Relaxed structures: BaSrTi2O6

One point defect at a time was put into BaSrTi2O6: O vacancy (site 1 of 4); O vacancy (site 3 of 4); Ti vacancy (site 1 of 2). The perfect cell has 30 atoms. Its lattice was held, and the atoms relaxed.

A neutral O vacancy (site 1 of 4) in BaSrTi2O6 (P4mm), 30-atom cell, spin-polarized, relaxed in PBEsol (VASP):
29
Lattice="-3.9334 -3.9334 0 0 0 -7.9534 7.8668 -3.9334 0" pbc="T T T"
O 0.127 -1.969 -7.77
O 3.807 -1.964 -7.77
O 1.996 -4.098 -7.727
Ti 0 -3.933 -7.702
O 5.9 -3.933 -7.726
O -1.996 -3.769 -7.727
Ti 3.916 -3.787 -7.685
Ti 0.018 -0.146 -7.685
O 3.934 -7.832 -5.73
O 3.932 -3.968 -5.73
O 0 -3.933 -5.687
Ba 1.944 -5.901 -5.625
Ba -1.944 -1.966 -5.625
Ba 1.967 -1.967 -5.619
O 3.933 -5.9 -3.677
Ti 3.931 -7.841 -3.619
Ti 3.936 -3.959 -3.619
O -1.969 -3.931 -3.615
Ti 0 -3.933 -3.636
O 1.969 -3.936 -3.615
O 5.9 -3.933 -3.617
O 3.933 -1.99 -3.596
O 0.001 -1.943 -3.596
Sr 1.932 -5.89 -1.773
Sr -1.932 -1.977 -1.773
Sr 1.967 -1.967 -1.769
O 3.925 -7.732 -1.663
O 3.942 -4.068 -1.663
O 0 -3.933 -1.693

A neutral O vacancy (site 3 of 4) in BaSrTi2O6 (P4mm), 30-atom cell, spin-polarized, relaxed in PBEsol (VASP):
29
Lattice="-3.9334 -3.9334 0 0 0 -7.9534 7.8668 -3.9334 0" pbc="T T T"
O 3.933 -1.99 -7.76
O 0.001 -1.943 -7.76
Ti 3.931 -7.841 -7.73
O 3.933 -5.9 -7.683
Ti 3.936 -3.959 -7.73
O -1.969 -3.931 -7.741
Ti 0 -3.933 -7.717
O 1.969 -3.936 -7.741
O 5.9 -3.933 -7.737
Ba 1.943 -5.901 -5.729
O 0 -3.933 -5.67
Ba -1.943 -1.966 -5.729
Ba 1.967 -1.967 -5.736
O 3.935 -7.833 -5.629
O 3.932 -3.967 -5.629
Ti 0 -3.933 -3.651
Ti 3.915 -3.785 -3.667
Ti 0.018 -0.148 -3.667
O 1.997 -4.099 -3.627
O 5.9 -3.933 -3.631
O -1.997 -3.768 -3.627
O 0.128 -1.969 -3.593
O 3.806 -1.964 -3.593
O 3.924 -7.735 -1.74
O 3.943 -4.065 -1.74
O 0 -3.933 -1.71
Sr 1.934 -5.89 -1.625
Sr -1.934 -1.977 -1.625
Sr 1.967 -1.967 -1.63

A neutral Ti vacancy (site 1 of 2) in BaSrTi2O6 (P4mm), 30-atom cell, spin-polarized, relaxed in PBEsol (VASP):
{"group": "Cmm2", "cell": {"a": 5.563, "b": 16.688, "c": 7.953}, "sites": [["Ba", "2b", 0, 0.5, 0.2728], ["Ba", "4e", 0, 0.1606, 0.279], ["O", "2a", 0, 0, 0.3144], ["O", "2a", 0, 0, 0.7828], ["O", "4c", 0.25, 0.25, 0.0294], ["O", "4c", 0.25, 0.25, 0.533], ["O", "4e", 0, 0.3247, 0.7798], ["O", "4e", 0, 0.3337, 0.2855], ["O", "8f", 0.2355, 0.4107, 0.0184], ["O", "8f", 0.2476, 0.4157, 0.5507], ["Sr", "2b", 0, 0.5, 0.7994], ["Sr", "4e", 0, 0.1598, 0.7938], ["Ti", "2a", 0, 0, 0.5433], ["Ti", "4e", 0, 0.3316, 0.5427], ["Ti", "4e", 0, 0.3331, 0.0323]]}
